Relaxed structures: RhSn2

In RhSn2, one Rh atom in 8 was replaced by Pd, Ag or Ir. All runs used one cell of 24 atoms, in which the atoms and the lattice relaxed.

RhSn2 (I4/mcm), relaxed in N12 (VASP):
{"group": "I4/mcm", "cell": {"a": 6.413, "c": 5.63}, "sites": [["Rh", "4a", 0, 0, 0.25], ["Sn", "8h", 0.1623, 0.3377, 0.5]]}

Pd substituting for Rh in RhSn2 (I4/mcm), 1 in 8, relaxed in r2SCAN (our DFT code):
{"group": "I422", "cell": {"a": 9.113, "c": 11.468}, "sites": [["Pd", "2a", 0, 0, 0], ["Rh", "2b", 0, 0, 0.5], ["Rh", "4c", 0, 0.5, 0], ["Rh", "4d", 0, 0.5, 0.25], ["Rh", "4e", 0, 0, 0.2469], ["Sn", "16k", 0.0875, 0.2492, 0.3751], ["Sn", "16k", 0.0881, 0.2539, 0.8728]]}

Pd substituting for Rh in RhSn2 (I4/mcm), 1 in 8, relaxed in PBEsol (our DFT code):
{"group": "I422", "cell": {"a": 9.073, "c": 11.361}, "sites": [["Pd", "2a", 0, 0, 0], ["Rh", "2b", 0, 0, 0.5], ["Rh", "4c", 0, 0.5, 0], ["Rh", "4d", 0, 0.5, 0.25], ["Rh", "4e", 0, 0, 0.2469], ["Sn", "16k", 0.0879, 0.2492, 0.3751], ["Sn", "16k", 0.0884, 0.2535, 0.8731]]}

Pd substituting for Rh in RhSn2 (I4/mcm), 1 in 8, relaxed in N12 (VASP):
{"group": "I422", "cell": {"a": 9.083, "c": 11.299}, "sites": [["Pd", "2a", 0, 0, 0], ["Rh", "2b", 0, 0, 0.5], ["Rh", "4c", 0, 0.5, 0], ["Rh", "4d", 0, 0.5, 0.25], ["Rh", "4e", 0, 0, 0.247], ["Sn", "16k", 0.0878, 0.2493, 0.375], ["Sn", "16k", 0.0883, 0.2535, 0.8731]]}

Pd substituting for Rh in RhSn2 (I4/mcm), 1 in 8, relaxed in r2SCAN+SOC (our DFT code):
{"group": "I422", "cell": {"a": 9.112, "c": 11.464}, "sites": [["Pd", "2a", 0, 0, 0], ["Rh", "2b", 0, 0, 0.5], ["Rh", "4c", 0, 0.5, 0], ["Rh", "4d", 0, 0.5, 0.25], ["Rh", "4e", 0, 0, 0.2468], ["Sn", "16k", 0.0877, 0.2491, 0.3752], ["Sn", "16k", 0.088, 0.2539, 0.8727]]}

Pd substituting for Rh in RhSn2 (I4/mcm), 1 in 8, relaxed in HSE06 (our DFT code):
{"group": "I422", "cell": {"a": 9.076, "c": 11.399}, "sites": [["Pd", "2a", 0, 0, 0], ["Rh", "2b", 0, 0, 0.5], ["Rh", "4c", 0, 0.5, 0], ["Rh", "4d", 0, 0.5, 0.25], ["Rh", "4e", 0, 0, 0.2468], ["Sn", "16k", 0.0877, 0.2492, 0.3751], ["Sn", "16k", 0.0883, 0.254, 0.8727]]}

Ag substituting for Rh in RhSn2 (I4/mcm), 1 in 8, relaxed in r2SCAN (our DFT code):
{"group": "I422", "cell": {"a": 9.16, "c": 11.506}, "sites": [["Ag", "2a", 0, 0, 0], ["Rh", "2b", 0, 0, 0.5], ["Rh", "4c", 0, 0.5, 0], ["Rh", "4d", 0, 0.5, 0.25], ["Rh", "4e", 0, 0, 0.2411], ["Sn", "16k", 0.0875, 0.2479, 0.3749], ["Sn", "16k", 0.0898, 0.2594, 0.8694]]}

Ag substituting for Rh in RhSn2 (I4/mcm), 1 in 8, relaxed in PBEsol (our DFT code):
{"group": "I422", "cell": {"a": 9.116, "c": 11.394}, "sites": [["Ag", "2a", 0, 0, 0], ["Rh", "2b", 0, 0, 0.5], ["Rh", "4c", 0, 0.5, 0], ["Rh", "4d", 0, 0.5, 0.25], ["Rh", "4e", 0, 0, 0.2422], ["Sn", "16k", 0.0878, 0.2482, 0.3749], ["Sn", "16k", 0.0899, 0.2585, 0.8704]]}

Ag substituting for Rh in RhSn2 (I4/mcm), 1 in 8, relaxed in N12 (VASP):
{"group": "I422", "cell": {"a": 9.121, "c": 11.339}, "sites": [["Ag", "2a", 0, 0, 0], ["Rh", "2b", 0, 0, 0.5], ["Rh", "4c", 0, 0.5, 0], ["Rh", "4d", 0, 0.5, 0.25], ["Rh", "4e", 0, 0, 0.2424], ["Sn", "16k", 0.0879, 0.2484, 0.3749], ["Sn", "16k", 0.0896, 0.2583, 0.8704]]}

Ag substituting for Rh in RhSn2 (I4/mcm), 1 in 8, relaxed in r2SCAN+SOC (our DFT code):
{"group": "I422", "cell": {"a": 9.158, "c": 11.506}, "sites": [["Ag", "2a", 0, 0, 0], ["Rh", "2b", 0, 0, 0.5], ["Rh", "4c", 0, 0.5, 0], ["Rh", "4d", 0, 0.5, 0.25], ["Rh", "4e", 0, 0, 0.2412], ["Sn", "16k", 0.0875, 0.2478, 0.3749], ["Sn", "16k", 0.0897, 0.2593, 0.8695]]}

Ag substituting for Rh in RhSn2 (I4/mcm), 1 in 8, relaxed in HSE06 (our DFT code):
{"group": "I422", "cell": {"a": 9.121, "c": 11.447}, "sites": [["Ag", "2a", 0, 0, 0], ["Rh", "2b", 0, 0, 0.5], ["Rh", "4c", 0, 0.5, 0], ["Rh", "4d", 0, 0.5, 0.25], ["Rh", "4e", 0, 0, 0.241], ["Sn", "16k", 0.0878, 0.2479, 0.3749], ["Sn", "16k", 0.0897, 0.2595, 0.8694]]}

Ir substituting for Rh in RhSn2 (I4/mcm), 1 in 8, relaxed in r2SCAN (our DFT code):
{"group": "I422", "cell": {"a": 9.101, "c": 11.428}, "sites": [["Ir", "2a", 0, 0, 0], ["Rh", "2b", 0, 0, 0.5], ["Rh", "4c", 0, 0.5, 0], ["Rh", "4d", 0, 0.5, 0.25], ["Rh", "4e", 0, 0, 0.2501], ["Sn", "16k", 0.0876, 0.25, 0.3751], ["Sn", "16k", 0.0881, 0.2502, 0.8751]]}

Ir substituting for Rh in RhSn2 (I4/mcm), 1 in 8, relaxed in PBEsol (our DFT code):
{"group": "I422", "cell": {"a": 9.065, "c": 11.331}, "sites": [["Ir", "2a", 0, 0, 0], ["Rh", "2b", 0, 0, 0.5], ["Rh", "4c", 0, 0.5, 0], ["Rh", "4d", 0, 0.5, 0.25], ["Rh", "4e", 0, 0, 0.2501], ["Sn", "16k", 0.0878, 0.25, 0.3751], ["Sn", "16k", 0.0884, 0.2504, 0.875]]}

Ir substituting for Rh in RhSn2 (I4/mcm), 1 in 8, relaxed in N12 (VASP):
{"group": "I422", "cell": {"a": 9.072, "c": 11.259}, "sites": [["Ir", "2a", 0, 0, 0], ["Rh", "2b", 0, 0, 0.5], ["Rh", "4c", 0, 0.5, 0], ["Rh", "4d", 0, 0.5, 0.25], ["Rh", "4e", 0, 0, 0.25], ["Sn", "16k", 0.0877, 0.25, 0.3751], ["Sn", "16k", 0.0884, 0.2503, 0.8753]]}

Ir substituting for Rh in RhSn2 (I4/mcm), 1 in 8, relaxed in r2SCAN+SOC (our DFT code):
{"group": "I422", "cell": {"a": 9.101, "c": 11.424}, "sites": [["Ir", "2a", 0, 0, 0], ["Rh", "2b", 0, 0, 0.5], ["Rh", "4c", 0, 0.5, 0], ["Rh", "4d", 0, 0.5, 0.25], ["Rh", "4e", 0, 0, 0.2501], ["Sn", "16k", 0.0876, 0.25, 0.3751], ["Sn", "16k", 0.0881, 0.2502, 0.8751]]}

Ir substituting for Rh in RhSn2 (I4/mcm), 1 in 8, relaxed in HSE06 (our DFT code):
{"group": "I422", "cell": {"a": 9.066, "c": 11.347}, "sites": [["Ir", "2a", 0, 0, 0], ["Rh", "2b", 0, 0, 0.5], ["Rh", "4c", 0, 0.5, 0], ["Rh", "4d", 0, 0.5, 0.25], ["Rh", "4e", 0, 0, 0.2501], ["Sn", "16k", 0.0877, 0.25, 0.3751], ["Sn", "16k", 0.0883, 0.2502, 0.8751]]}
